Relaxed structures: Ge5Si

In Ge5Si, one Si atom in 6 was replaced by Al, Ga or In. All runs used one cell of 36 atoms, in which the atoms and the lattice relaxed.

Ge5Si (P31m), relaxed in r2SCAN+D3(BJ)-ATM (our DFT code):
{"group": "P31m", "cell": {"a": 6.844, "c": 6.521}, "sites": [["Ge", "1a", 0, 0, 0.0632], ["Ge", "1a", 0, 0, 0.4395], ["Ge", "2b", "1/3", "2/3", 0.4314], ["Ge", "3c", 0, 0.6611, 0.9401], ["Ge", "3c", 0, 0.665, 0.5632], ["Si", "2b", "1/3", "2/3", 0.0624]]}

Ge5Si (P31m), relaxed in rev-vdW-DF2 (CP2K):
{"group": "P31m", "cell": {"a": 6.99, "c": 6.646}, "sites": [["Ge", "1a", 0, 0, 0.5593], ["Ge", "1a", 0, 0, 0.9366], ["Ge", "2b", "1/3", "2/3", 0.5697], ["Ge", "3c", 0, 0.3355, 0.4371], ["Ge", "3c", 0, 0.3404, 0.0594], ["Si", "2b", "1/3", "2/3", 0.9375]]}

Al substituting for Si in Ge5Si (P31m), 1 in 6, relaxed in r2SCAN (our DFT code):
{"group": "R3", "cell": {"a": 11.917, "c": 19.672}, "sites": [["Al", "3a", 0, 0, 0.0206], ["Ge", "3a", 0, 0, 0.1454], ["Ge", "3a", 0, 0, 0.4774], ["Ge", "3a", 0, 0, 0.811], ["Ge", "9b", 0.0004, 0.3347, 0.8099], ["Ge", "9b", 0.0006, 0.6678, 0.1459], ["Ge", "9b", 0.0016, 0.668, 0.0205], ["Ge", "9b", 0.1078, 0.2211, 0.647], ["Ge", "9b", 0.1084, 0.2215, 0.3143], ["Ge", "9b", 0.1085, 0.2236, 0.9788], ["Ge", "9b", 0.1093, 0.5537, 0.5208], ["Ge", "9b", 0.1096, 0.2206, 0.1893], ["Ge", "9b", 0.1103, 0.2222, 0.5211], ["Si", "3a", 0, 0, 0.3542], ["Si", "3a", 0, 0, 0.6877], ["Si", "9b", 0.0016, 0.3344, 0.0203]]}

Al substituting for Si in Ge5Si (P31m), 1 in 6, relaxed in PBEsol (our DFT code):
{"group": "R3", "cell": {"a": 11.913, "c": 19.64}, "sites": [["Al", "3a", 0, 0, 0.0205], ["Ge", "3a", 0, 0, 0.1453], ["Ge", "3a", 0, 0, 0.4774], ["Ge", "3a", 0, 0, 0.811], ["Ge", "9b", 0.0005, 0.3348, 0.8098], ["Ge", "9b", 0.0006, 0.668, 0.1459], ["Ge", "9b", 0.0016, 0.6681, 0.0205], ["Ge", "9b", 0.1077, 0.2211, 0.6471], ["Ge", "9b", 0.1084, 0.2215, 0.3145], ["Ge", "9b", 0.1084, 0.2235, 0.9788], ["Ge", "9b", 0.1093, 0.5536, 0.5206], ["Ge", "9b", 0.1095, 0.2206, 0.1894], ["Ge", "9b", 0.1103, 0.2222, 0.5211], ["Si", "3a", 0, 0, 0.3542], ["Si", "3a", 0, 0, 0.6877], ["Si", "9b", 0.0016, 0.3344, 0.0203]]}

Al substituting for Si in Ge5Si (P31m), 1 in 6, relaxed in r2SCAN+D3(BJ)-ATM (our DFT code):
{"group": "R3", "cell": {"a": 11.875, "c": 19.606}, "sites": [["Al", "3a", 0, 0, 0.3539], ["Ge", "3a", 0, 0, 0.1443], ["Ge", "3a", 0, 0, 0.4787], ["Ge", "3a", 0, 0, 0.8108], ["Ge", "9b", 0.0004, 0.3347, 0.1432], ["Ge", "9b", 0.0006, 0.6678, 0.4792], ["Ge", "9b", 0.0015, 0.668, 0.3539], ["Ge", "9b", 0.1078, 0.2211, 0.9803], ["Ge", "9b", 0.1084, 0.2215, 0.6476], ["Ge", "9b", 0.1086, 0.2236, 0.3121], ["Ge", "9b", 0.1093, 0.5537, 0.8541], ["Ge", "9b", 0.1096, 0.2207, 0.5227], ["Ge", "9b", 0.1104, 0.2222, 0.8545], ["Si", "3a", 0, 0, 0.021], ["Si", "3a", 0, 0, 0.6876], ["Si", "9b", 0.0016, 0.3343, 0.3537]]}

Al substituting for Si in Ge5Si (P31m), 1 in 6, relaxed in rev-vdW-DF2 (CP2K):
{"group": "R3", "cell": {"a": 12.108, "c": 19.997}, "sites": [["Al", "3a", 0, 0, 0.0205], ["Ge", "3a", 0, 0, 0.1444], ["Ge", "3a", 0, 0, 0.477], ["Ge", "3a", 0, 0, 0.8106], ["Ge", "9b", 0.0005, 0.3348, 0.8094], ["Ge", "9b", 0.0006, 0.6679, 0.146], ["Ge", "9b", 0.0019, 0.6684, 0.0205], ["Ge", "9b", 0.1067, 0.2222, 0.9791], ["Ge", "9b", 0.1069, 0.2206, 0.6473], ["Ge", "9b", 0.1076, 0.2211, 0.3145], ["Ge", "9b", 0.1092, 0.2202, 0.1894], ["Ge", "9b", 0.1092, 0.5533, 0.5208], ["Ge", "9b", 0.11, 0.2221, 0.5212], ["Si", "3a", 0, 0, 0.3543], ["Si", "3a", 0, 0, 0.6878], ["Si", "9b", 0.0016, 0.3346, 0.0203]]}

Ga substituting for Si in Ge5Si (P31m), 1 in 6, relaxed in r2SCAN (our DFT code):
{"group": "R3", "cell": {"a": 11.906, "c": 19.657}, "sites": [["Ga", "3a", 0, 0, 0.3541], ["Ge", "3a", 0, 0, 0.1443], ["Ge", "3a", 0, 0, 0.4777], ["Ge", "3a", 0, 0, 0.8107], ["Ge", "9b", 0.0003, 0.6676, 0.4792], ["Ge", "9b", 0.0005, 0.3344, 0.1433], ["Ge", "9b", 0.0014, 0.668, 0.3539], ["Ge", "9b", 0.1077, 0.2217, 0.3126], ["Ge", "9b", 0.1078, 0.2211, 0.9803], ["Ge", "9b", 0.1081, 0.2213, 0.6474], ["Ge", "9b", 0.1095, 0.2206, 0.5223], ["Ge", "9b", 0.1098, 0.5539, 0.8544], ["Ge", "9b", 0.1103, 0.2221, 0.8545], ["Si", "3a", 0, 0, 0.021], ["Si", "3a", 0, 0, 0.6875], ["Si", "9b", 0.0013, 0.3339, 0.3537]]}

Ga substituting for Si in Ge5Si (P31m), 1 in 6, relaxed in PBEsol (our DFT code):
{"group": "R3", "cell": {"a": 11.902, "c": 19.625}, "sites": [["Ga", "3a", 0, 0, 0.354], ["Ge", "3a", 0, 0, 0.1443], ["Ge", "3a", 0, 0, 0.4776], ["Ge", "3a", 0, 0, 0.8107], ["Ge", "9b", 0.0004, 0.6677, 0.4793], ["Ge", "9b", 0.0005, 0.3345, 0.1432], ["Ge", "9b", 0.0015, 0.6681, 0.3538], ["Ge", "9b", 0.1075, 0.2215, 0.3127], ["Ge", "9b", 0.1077, 0.221, 0.9804], ["Ge", "9b", 0.1081, 0.2213, 0.6475], ["Ge", "9b", 0.1095, 0.2205, 0.5224], ["Ge", "9b", 0.1098, 0.5539, 0.8543], ["Ge", "9b", 0.1103, 0.2222, 0.8545], ["Si", "3a", 0, 0, 0.021], ["Si", "3a", 0, 0, 0.6874], ["Si", "9b", 0.0014, 0.3339, 0.3536]]}

Ga substituting for Si in Ge5Si (P31m), 1 in 6, relaxed in r2SCAN+D3(BJ)-ATM (our DFT code):
{"group": "R3", "cell": {"a": 11.865, "c": 19.59}, "sites": [["Ga", "3a", 0, 0, 0.3542], ["Ge", "3a", 0, 0, 0.1443], ["Ge", "3a", 0, 0, 0.4777], ["Ge", "3a", 0, 0, 0.8107], ["Ge", "9b", 0.0003, 0.6676, 0.4792], ["Ge", "9b", 0.0005, 0.3345, 0.1433], ["Ge", "9b", 0.0014, 0.668, 0.3539], ["Ge", "9b", 0.1077, 0.2217, 0.3126], ["Ge", "9b", 0.1078, 0.2211, 0.9803], ["Ge", "9b", 0.1082, 0.2214, 0.6474], ["Ge", "9b", 0.1096, 0.2206, 0.5223], ["Ge", "9b", 0.1098, 0.554, 0.8544], ["Ge", "9b", 0.1103, 0.2222, 0.8545], ["Si", "3a", 0, 0, 0.021], ["Si", "3a", 0, 0, 0.6875], ["Si", "9b", 0.0013, 0.3339, 0.3537]]}

Ga substituting for Si in Ge5Si (P31m), 1 in 6, relaxed in rev-vdW-DF2 (CP2K):
{"group": "R3", "cell": {"a": 12.1, "c": 19.992}, "sites": [["Ga", "3a", 0, 0, 0.0235], ["Ge", "3a", 0, 0, 0.1458], ["Ge", "3a", 0, 0, 0.4765], ["Ge", "3a", 0, 0, 0.8102], ["Ge", "9b", 0.0001, 0.6675, 0.1458], ["Ge", "9b", 0.0002, 0.665, 0.687], ["Ge", "9b", 0.0004, 0.3327, 0.1426], ["Ge", "9b", 0.1059, 0.22, 0.9797], ["Ge", "9b", 0.1069, 0.2206, 0.6469], ["Ge", "9b", 0.1075, 0.2213, 0.3143], ["Ge", "9b", 0.1097, 0.2212, 0.1892], ["Ge", "9b", 0.11, 0.222, 0.5208], ["Ge", "9b", 0.1101, 0.5538, 0.5211], ["Si", "3a", 0, 0, 0.3538], ["Si", "3a", 0, 0, 0.6874], ["Si", "9b", 0.0013, 0.3339, 0.0202]]}

In substituting for Si in Ge5Si (P31m), 1 in 6, relaxed in r2SCAN (our DFT code):
{"group": "R3", "cell": {"a": 11.959, "c": 19.742}, "sites": [["Ge", "3a", 0, 0, 0.1445], ["Ge", "3a", 0, 0, 0.4844], ["Ge", "3a", 0, 0, 0.8108], ["Ge", "9b", 0.0005, 0.3354, 0.143], ["Ge", "9b", 0.0006, 0.6654, 0.1456], ["Ge", "9b", 0.0014, 0.667, 0.354], ["Ge", "9b", 0.1006, 0.5471, 0.9766], ["Ge", "9b", 0.1078, 0.2212, 0.9802], ["Ge", "9b", 0.1081, 0.5531, 0.8527], ["Ge", "9b", 0.1088, 0.2222, 0.6484], ["Ge", "9b", 0.1104, 0.2222, 0.5239], ["Ge", "9b", 0.1104, 0.2223, 0.8543], ["In", "3a", 0, 0, 0.3544], ["Si", "3a", 0, 0, 0.0211], ["Si", "3a", 0, 0, 0.6876], ["Si", "9b", 0.0004, 0.3318, 0.6871]]}

In substituting for Si in Ge5Si (P31m), 1 in 6, relaxed in PBEsol (our DFT code):
{"group": "R3", "cell": {"a": 11.952, "c": 19.704}, "sites": [["Ge", "3a", 0, 0, 0.1509], ["Ge", "3a", 0, 0, 0.4774], ["Ge", "3a", 0, 0, 0.8112], ["Ge", "9b", 0.0005, 0.3356, 0.8096], ["Ge", "9b", 0.0007, 0.6654, 0.8123], ["Ge", "9b", 0.0014, 0.6671, 0.0206], ["Ge", "9b", 0.1011, 0.5472, 0.6433], ["Ge", "9b", 0.1077, 0.2212, 0.647], ["Ge", "9b", 0.1082, 0.5531, 0.5192], ["Ge", "9b", 0.1087, 0.2222, 0.3153], ["Ge", "9b", 0.1103, 0.2222, 0.1907], ["Ge", "9b", 0.1104, 0.2223, 0.5209], ["In", "3a", 0, 0, 0.021], ["Si", "3a", 0, 0, 0.3542], ["Si", "3a", 0, 0, 0.6877], ["Si", "9b", 0.0003, 0.3319, 0.3537]]}

In substituting for Si in Ge5Si (P31m), 1 in 6, relaxed in r2SCAN+D3(BJ)-ATM (our DFT code):
{"group": "R3", "cell": {"a": 11.917, "c": 19.674}, "sites": [["Ge", "3a", 0, 0, 0.1445], ["Ge", "3a", 0, 0, 0.4844], ["Ge", "3a", 0, 0, 0.8108], ["Ge", "9b", 0.0005, 0.3354, 0.143], ["Ge", "9b", 0.0006, 0.6654, 0.1456], ["Ge", "9b", 0.0014, 0.667, 0.354], ["Ge", "9b", 0.1006, 0.5471, 0.9765], ["Ge", "9b", 0.1079, 0.2213, 0.9802], ["Ge", "9b", 0.1082, 0.5531, 0.8527], ["Ge", "9b", 0.1088, 0.2223, 0.6484], ["Ge", "9b", 0.1104, 0.2222, 0.5239], ["Ge", "9b", 0.1104, 0.2224, 0.8543], ["In", "3a", 0, 0, 0.3544], ["Si", "3a", 0, 0, 0.021], ["Si", "3a", 0, 0, 0.6876], ["Si", "9b", 0.0004, 0.3318, 0.6871]]}

In substituting for Si in Ge5Si (P31m), 1 in 6, relaxed in rev-vdW-DF2 (CP2K):
{"group": "R3", "cell": {"a": 12.158, "c": 20.073}, "sites": [["Ge", "3a", 0, 0, 0.1504], ["Ge", "3a", 0, 0, 0.4771], ["Ge", "3a", 0, 0, 0.811], ["Ge", "9b", 0.0005, 0.3357, 0.8092], ["Ge", "9b", 0.0006, 0.6653, 0.8125], ["Ge", "9b", 0.0017, 0.6674, 0.0206], ["Ge", "9b", 0.1011, 0.5463, 0.6433], ["Ge", "9b", 0.1068, 0.2207, 0.6472], ["Ge", "9b", 0.1078, 0.5526, 0.5192], ["Ge", "9b", 0.1082, 0.222, 0.3155], ["Ge", "9b", 0.11, 0.2219, 0.1907], ["Ge", "9b", 0.11, 0.2222, 0.5209], ["In", "3a", 0, 0, 0.0208], ["Si", "3a", 0, 0, 0.3543], ["Si", "3a", 0, 0, 0.6879], ["Si", "9b", 0.0007, 0.3317, 0.3538]]}
